Relaxed structures: InGa4AlN6

Biaxial strain was applied to InGa4AlN6 in the (010) plane. Positive strain is tensile. Indices refer to the conventional cell of the ordered crystal (Cm). The atoms and the rest of the lattice relaxed, so that the only stress is the imposed one.

InGa4AlN6 (Cm), relaxed in PBE (GPAW):
{"group": "Cm", "cell": {"a": 12.1, "b": 3.281, "c": 7.822, "beta": 105.22}, "sites": [["Al", "2a", 0.275, 0.5, 0.5618], ["Ga", "2a", 0.0568, 0, 0.6139], ["Ga", "2a", 0.114, 0, 0.2212], ["Ga", "2a", 0.22, 0.5, 0.9389], ["Ga", "2a", 0.4435, 0, 0.8834], ["In", "2a", 0.3892, 0, 0.282], ["N", "2a", 0.0207, 0.5, 0.1445], ["N", "2a", 0.07, 0.5, 0.761], ["N", "2a", 0.1853, 0, 0.4891], ["N", "2a", 0.2305, 0, 0.0841], ["N", "2a", 0.345, 0.5, 0.8132], ["N", "2a", 0.3998, 0.5, 0.4568]]}

InGa4AlN6 (Cm), -2% biaxial strain in the (010) plane, relaxed in PBEsol (VASP):
{"group": "Cm", "cell": {"a": 11.66, "b": 3.269, "c": 7.534, "beta": 105.27}, "sites": [["Al", "2a", 0.2731, 0.5, 0.5628], ["Ga", "2a", 0.0568, 0, 0.616], ["Ga", "2a", 0.1132, 0, 0.2201], ["Ga", "2a", 0.2199, 0.5, 0.9402], ["Ga", "2a", 0.4435, 0, 0.8831], ["In", "2a", 0.3894, 0, 0.2828], ["N", "2a", 0.0241, 0.5, 0.1443], ["N", "2a", 0.0698, 0.5, 0.7578], ["N", "2a", 0.1844, 0, 0.4891], ["N", "2a", 0.2279, 0, 0.0784], ["N", "2a", 0.3476, 0.5, 0.8186], ["N", "2a", 0.4002, 0.5, 0.457]]}

InGa4AlN6 (Cm), -1% biaxial strain in the (010) plane, relaxed in PBEsol (VASP):
{"group": "Cm", "cell": {"a": 11.779, "b": 3.244, "c": 7.611, "beta": 105.27}, "sites": [["Al", "2a", 0.2737, 0.5, 0.5626], ["Ga", "2a", 0.0568, 0, 0.6154], ["Ga", "2a", 0.1136, 0, 0.22], ["Ga", "2a", 0.2199, 0.5, 0.9395], ["Ga", "2a", 0.4439, 0, 0.8832], ["In", "2a", 0.3895, 0, 0.2818], ["N", "2a", 0.0231, 0.5, 0.1435], ["N", "2a", 0.0702, 0.5, 0.7596], ["N", "2a", 0.1837, 0, 0.4882], ["N", "2a", 0.2284, 0, 0.0803], ["N", "2a", 0.3467, 0.5, 0.8175], ["N", "2a", 0.4007, 0.5, 0.4584]]}

InGa4AlN6 (Cm), +1% biaxial strain in the (010) plane, relaxed in PBEsol (VASP):
{"group": "Cm", "cell": {"a": 12.017, "b": 3.2, "c": 7.765, "beta": 105.27}, "sites": [["Al", "2a", 0.2748, 0.5, 0.5624], ["Ga", "2a", 0.0567, 0, 0.6144], ["Ga", "2a", 0.1143, 0, 0.22], ["Ga", "2a", 0.2197, 0.5, 0.9383], ["Ga", "2a", 0.4445, 0, 0.8835], ["In", "2a", 0.3895, 0, 0.2801], ["N", "2a", 0.0214, 0.5, 0.1422], ["N", "2a", 0.0707, 0.5, 0.7625], ["N", "2a", 0.1825, 0, 0.4869], ["N", "2a", 0.2291, 0, 0.0834], ["N", "2a", 0.3451, 0.5, 0.8158], ["N", "2a", 0.4016, 0.5, 0.4607]]}

InGa4AlN6 (Cm), +2% biaxial strain in the (010) plane, relaxed in PBEsol (VASP):
{"group": "Cm", "cell": {"a": 12.136, "b": 3.182, "c": 7.842, "beta": 105.27}, "sites": [["Al", "2a", 0.2752, 0.5, 0.5622], ["Ga", "2a", 0.0566, 0, 0.6141], ["Ga", "2a", 0.1145, 0, 0.2199], ["Ga", "2a", 0.2197, 0.5, 0.9378], ["Ga", "2a", 0.4447, 0, 0.8837], ["In", "2a", 0.3895, 0, 0.2794], ["N", "2a", 0.0208, 0.5, 0.1417], ["N", "2a", 0.071, 0.5, 0.7637], ["N", "2a", 0.1821, 0, 0.4864], ["N", "2a", 0.2294, 0, 0.0847], ["N", "2a", 0.3445, 0.5, 0.815], ["N", "2a", 0.4019, 0.5, 0.4616]]}

InGa4AlN6 (Cm), +2% biaxial strain in the (010) plane, relaxed in PBE (GPAW):
{"group": "Cm", "cell": {"a": 12.342, "b": 3.24, "c": 7.978, "beta": 105.23}, "sites": [["Al", "2a", 0.2758, 0.5, 0.5616], ["Ga", "2a", 0.0567, 0, 0.6132], ["Ga", "2a", 0.1146, 0, 0.2209], ["Ga", "2a", 0.22, 0.5, 0.9379], ["Ga", "2a", 0.4441, 0, 0.8835], ["In", "2a", 0.3893, 0, 0.2805], ["N", "2a", 0.0193, 0.5, 0.1432], ["N", "2a", 0.0706, 0.5, 0.7637], ["N", "2a", 0.1843, 0, 0.4879], ["N", "2a", 0.231, 0, 0.0867], ["N", "2a", 0.3438, 0.5, 0.8118], ["N", "2a", 0.4006, 0.5, 0.459]]}

InGa4AlN6 (Cm), +2% biaxial strain in the (010) plane, other dimensions held, relaxed in PBEsol (VASP):
{"group": "Cm", "cell": {"a": 12.136, "b": 3.221, "c": 7.842, "beta": 105.27}, "sites": [["Al", "2a", 0.2751, 0.5, 0.5622], ["Ga", "2a", 0.0566, 0, 0.6144], ["Ga", "2a", 0.1142, 0, 0.2196], ["Ga", "2a", 0.2196, 0.5, 0.9381], ["Ga", "2a", 0.4445, 0, 0.8837], ["In", "2a", 0.3894, 0, 0.2802], ["N", "2a", 0.0212, 0.5, 0.1423], ["N", "2a", 0.0707, 0.5, 0.7628], ["N", "2a", 0.1827, 0, 0.4869], ["N", "2a", 0.2292, 0, 0.0836], ["N", "2a", 0.345, 0.5, 0.8155], ["N", "2a", 0.4018, 0.5, 0.4605]]}
